Relaxed structures: Sr2LaInTe4

One point defect at a time was put into Sr2LaInTe4: Sr vacancy (site 2 of 2); Te vacancy (next to 1 In, 2 La and 3 Sr); In-on-Te antisite (next to 2 In, 1 La and 3 Sr). The perfect cell has 32 atoms. Its lattice was held, and the atoms relaxed.

Sr2LaInTe4 (P2/m), relaxed in r2SCAN+rVV10:
{"group": "P2/m", "cell": {"a": 7.954, "b": 4.69, "c": 8.269, "beta": 108.89}, "sites": [["In", "1g", 0.5, 0, 0.5], ["La", "1e", 0.5, 0.5, 0], ["Sr", "1a", 0, 0, 0], ["Sr", "1f", 0, 0.5, 0.5], ["Te", "2m", 0.2581, 0, 0.758], ["Te", "2n", 0.2533, 0.5, 0.24]]}

A neutral Sr vacancy (site 2 of 2) in Sr2LaInTe4 (P2/m), 32-atom cell, relaxed in r2SCAN:
{"group": "C2/m", "cell": {"a": 16.035, "b": 18.891, "c": 9.504, "beta": 124.14}, "sites": [["In", "8j", 0.2445, 0.1214, 0.5037], ["La", "2a", 0, 0, 0], ["La", "2b", 0, 0.5, 0], ["La", "4g", 0, 0.2501, 0], ["Sr", "2d", 0, 0.5, 0.5], ["Sr", "4h", 0, 0.2454, 0.5], ["Sr", "8j", 0.2471, 0.124, 0.9945], ["Te", "4i", 0.2395, 0.5, 0.2415], ["Te", "4i", 0.2446, 0, 0.2447], ["Te", "8j", 0.0016, 0.3753, 0.2459], ["Te", "8j", 0.0031, 0.1275, 0.2368], ["Te", "8j", 0.2452, 0.2505, 0.2453]]}

A neutral Sr vacancy (site 2 of 2) in Sr2LaInTe4 (P2/m), 32-atom cell, relaxed in PBEsol:
{"group": "C2/m", "cell": {"a": 15.694, "b": 18.542, "c": 9.34, "beta": 123.68}, "sites": [["In", "8j", 0.2451, 0.1221, 0.5025], ["La", "2a", 0, 0, 0], ["La", "2b", 0, 0.5, 0], ["La", "4g", 0, 0.2498, 0], ["Sr", "2d", 0, 0.5, 0.5], ["Sr", "4h", 0, 0.2454, 0.5], ["Sr", "8j", 0.2474, 0.124, 0.994], ["Te", "4i", 0.2404, 0.5, 0.2448], ["Te", "4i", 0.2448, 0, 0.247], ["Te", "8j", 0.0031, 0.3751, 0.2471], ["Te", "8j", 0.004, 0.1265, 0.2391], ["Te", "8j", 0.2449, 0.2496, 0.2477]]}

A neutral Sr vacancy (site 2 of 2) in Sr2LaInTe4 (P2/m), 32-atom cell, relaxed in r2SCAN+rVV10:
{"group": "C2/m", "cell": {"a": 15.908, "b": 18.759, "c": 9.437, "beta": 124.0}, "sites": [["In", "8j", 0.2447, 0.1216, 0.5032], ["La", "2a", 0, 0, 0], ["La", "2b", 0, 0.5, 0], ["La", "4g", 0, 0.2495, 0], ["Sr", "2d", 0, 0.5, 0.5], ["Sr", "4h", 0, 0.2455, 0.5], ["Sr", "8j", 0.2472, 0.124, 0.9941], ["Te", "4i", 0.2408, 0.5, 0.244], ["Te", "4i", 0.2451, 0, 0.2462], ["Te", "8j", 0.0021, 0.3751, 0.2466], ["Te", "8j", 0.0036, 0.1266, 0.2394], ["Te", "8j", 0.2454, 0.25, 0.2466]]}

A neutral Te vacancy (next to 1 In, 2 La and 3 Sr) in Sr2LaInTe4 (P2/m), 32-atom cell, spin-polarized, relaxed in r2SCAN:
31
Lattice="-5.3272 0 -7.8705 8.0173 9.4455 0.0064 8.0173 -9.4455 0.0064" pbc="T T T"
La 6.753 -2.466 -7.809
Sr 2.672 0 -7.842
La 6.753 2.466 -7.809
Te 4.081 -7.092 -5.984
Te 0.013 -4.703 -5.978
Te 4.105 -2.36 -6.039
Te 8.002 0 -5.974
Te 4.105 2.36 -6.039
Te 0.013 4.703 -5.978
Te 4.081 7.092 -5.984
Te -0.054 0 -5.926
In 5.364 -4.723 -3.95
Sr 9.378 -2.412 -3.985
Sr 9.378 2.412 -3.985
In 5.364 4.723 -3.95
Sr 1.355 -2.326 -3.945
In 5.378 0 -3.936
Sr 1.355 2.326 -3.945
In 12.822 0 -3.486
Te 6.604 -7.131 -1.914
Te 2.737 -4.724 -1.917
Te 6.696 -2.34 -1.891
Te 2.718 0 -1.912
Te 6.696 2.34 -1.891
Te 2.737 4.724 -1.917
Te 6.604 7.131 -1.914
Sr 8.045 -4.739 -0.031
La 4.026 -2.316 0.001
Sr 0.009 0 -0.005
La 4.026 2.316 0.001
Sr 8.045 4.739 -0.031

A neutral Te vacancy (next to 1 In, 2 La and 3 Sr) in Sr2LaInTe4 (P2/m), 32-atom cell, spin-polarized, relaxed in PBEsol:
31
Lattice="-5.194 0 -7.7626 7.8469 9.2708 -0.014 7.8469 -9.2708 -0.014" pbc="T T T"
La 6.633 -2.41 -7.751
La 6.633 2.41 -7.751
Sr 2.604 0 -7.727
Te 4.052 -2.317 -5.951
Te 4.052 2.317 -5.951
Te 4.027 -6.967 -5.897
Te 0.009 -4.63 -5.897
Te 7.831 0 -5.926
Te 0.009 4.63 -5.897
Te 4.027 6.967 -5.897
Te -0.101 0 -5.811
Sr 9.195 -2.347 -3.951
Sr 9.195 2.347 -3.951
In 5.267 -4.626 -3.915
Sr 1.339 -2.292 -3.9
In 5.274 0 -3.903
Sr 1.339 2.292 -3.9
In 5.267 4.626 -3.915
In 12.57 0 -3.543
Te 6.469 -6.988 -1.935
Te 2.7 -4.638 -1.91
Te 6.54 -2.298 -1.899
Te 2.688 0 -1.908
Te 6.54 2.298 -1.899
Te 2.7 4.638 -1.91
Te 6.469 6.988 -1.935
Sr 7.876 -4.653 -0.044
La 3.939 -2.282 -0.01
Sr 0.012 0 -0.016
La 3.939 2.282 -0.01
Sr 7.876 4.653 -0.044

A neutral Te vacancy (next to 1 In, 2 La and 3 Sr) in Sr2LaInTe4 (P2/m), 32-atom cell, spin-polarized, relaxed in r2SCAN+rVV10:
31
Lattice="-5.2783 0 -7.8229 7.9542 9.3797 -0.0007 7.9542 -9.3797 -0.0007" pbc="T T T"
La 6.7 -2.433 -7.785
Sr 2.656 0 -7.794
La 6.7 2.433 -7.785
Te 4.078 -2.351 -5.995
Te 4.078 2.351 -5.995
Te 4.065 -7.051 -5.937
Te 0.015 -4.684 -5.942
Te -0.06 0 -5.879
Te 7.946 0 -5.943
Te 0.015 4.684 -5.942
Te 4.065 7.051 -5.937
Sr 9.315 -2.381 -3.966
Sr 9.315 2.381 -3.966
In 5.33 -4.684 -3.938
Sr 1.351 -2.316 -3.93
In 5.339 0 -3.919
Sr 1.351 2.316 -3.93
In 5.33 4.684 -3.938
In 12.67 0 -3.443
Te 6.552 -7.094 -1.936
Te 2.722 -4.692 -1.919
Te 6.646 -2.327 -1.897
Te 2.707 0 -1.913
Te 6.646 2.327 -1.897
Te 2.722 4.692 -1.919
Te 6.552 7.094 -1.936
Sr 7.981 -4.718 -0.038
La 3.998 -2.306 -0.003
Sr 0.016 0 -0.008
La 3.998 2.306 -0.003
Sr 7.981 4.718 -0.038

A neutral In-on-Te antisite (next to 2 In, 1 La and 3 Sr) in Sr2LaInTe4 (P2/m), 32-atom cell, relaxed in r2SCAN:
32
Lattice="-5.3272 0 -7.8705 8.0173 9.4455 0.0064 8.0173 -9.4455 0.0064" pbc="T T T"
Sr 2.684 -9.382 -7.831
Sr 2.684 -4.787 -7.831
La 6.693 2.361 -7.844
Te 0.035 -0.046 -5.962
Te 7.968 -0.009 -5.957
Te 4.044 2.361 -6.022
Te 7.968 4.732 -5.957
Te 0.035 4.768 -5.962
Te 4.093 -2.444 -5.935
Te 4.093 7.166 -5.935
In 4.191 -7.084 -5.725
In 5.235 -9.325 -4.081
In 5.235 -4.843 -4.081
Sr 1.355 -2.357 -3.923
Sr 9.372 -2.366 -3.917
In 5.332 0.012 -3.946
Sr 1.352 2.361 -3.926
Sr 9.299 2.361 -3.878
In 5.332 4.711 -3.946
Te 6.594 -2.552 -1.983
Te 6.594 7.275 -1.983
Te 6.644 -7.084 -1.872
Te 2.717 -4.692 -1.873
Te 10.734 -4.74 -1.858
Te 2.717 0.018 -1.864
Te 10.734 -0.031 -1.866
Te 6.695 2.361 -1.859
La 4.024 -2.362 0.003
La 12.041 -2.361 0.009
Sr 8.023 -0.077 -0.017
La 4.108 2.361 -0.013
Sr 8.023 4.8 -0.017

A neutral In-on-Te antisite (next to 2 In, 1 La and 3 Sr) in Sr2LaInTe4 (P2/m), 32-atom cell, relaxed in PBEsol:
32
Lattice="-5.194 0 -7.7626 7.8469 9.2708 -0.014 7.8469 -9.2708 -0.014" pbc="T T T"
La 6.557 2.318 -7.771
Sr 2.65 -9.204 -7.733
Sr 2.65 -4.702 -7.733
Te 4.031 -2.39 -5.856
Te 0.03 -0.041 -5.896
Te 7.797 -0.004 -5.9
Te 3.971 2.318 -5.941
Te 7.797 4.639 -5.9
Te 0.03 4.676 -5.896
Te 4.031 7.025 -5.856
In 4.172 -6.953 -5.619
In 5.18 -9.192 -3.98
In 5.18 -4.715 -3.98
Sr 1.338 -2.312 -3.894
Sr 9.185 -2.323 -3.908
In 5.219 0.016 -3.919
Sr 1.317 2.318 -3.894
Sr 9.103 2.318 -3.859
In 5.219 4.62 -3.919
Te 6.445 -2.521 -2.004
Te 6.445 7.156 -2.004
Te 6.494 -6.953 -1.88
Te 2.666 -4.609 -1.874
Te 2.672 0.02 -1.865
Te 10.513 -0.027 -1.888
Te 6.544 2.318 -1.879
Te 2.672 4.615 -1.865
La 3.928 -2.32 -0.008
La 11.775 -2.315 -0.022
Sr 7.85 -0.082 -0.041
La 4.029 2.318 -0.047
Sr 7.85 4.718 -0.041

A neutral In-on-Te antisite (next to 2 In, 1 La and 3 Sr) in Sr2LaInTe4 (P2/m), 32-atom cell, relaxed in r2SCAN+rVV10:
32
Lattice="-5.2783 0 -7.8229 7.9542 9.3797 -0.0007 7.9542 -9.3797 -0.0007" pbc="T T T"
Sr 2.677 -9.305 -7.782
Sr 2.677 -4.765 -7.782
La 6.647 2.345 -7.808
Te 4.015 2.345 -5.987
Te 4.069 -2.422 -5.897
Te 0.038 -0.046 -5.92
Te 7.909 -0.008 -5.922
Te 0.038 4.736 -5.92
Te 7.909 4.698 -5.922
Te 4.069 7.112 -5.897
In 4.157 -7.035 -5.689
In 5.204 -9.259 -4.057
In 5.204 -4.811 -4.057
Sr 1.352 -2.341 -3.903
Sr 9.306 -2.348 -3.904
In 5.293 0.013 -3.929
Sr 1.349 2.345 -3.907
Sr 9.225 2.345 -3.864
In 5.293 4.677 -3.929
Te 6.54 -2.549 -1.995
Te 6.54 7.239 -1.995
Te 6.589 -7.035 -1.886
Te 2.697 -4.663 -1.875
Te 10.656 -4.707 -1.865
Te 2.702 0.017 -1.864
Te 10.652 -0.027 -1.876
Te 6.633 2.345 -1.864
La 3.992 -2.348 0
La 11.946 -2.342 -0.001
Sr 7.956 -0.083 -0.03
La 4.071 2.345 -0.01
Sr 7.956 4.772 -0.03
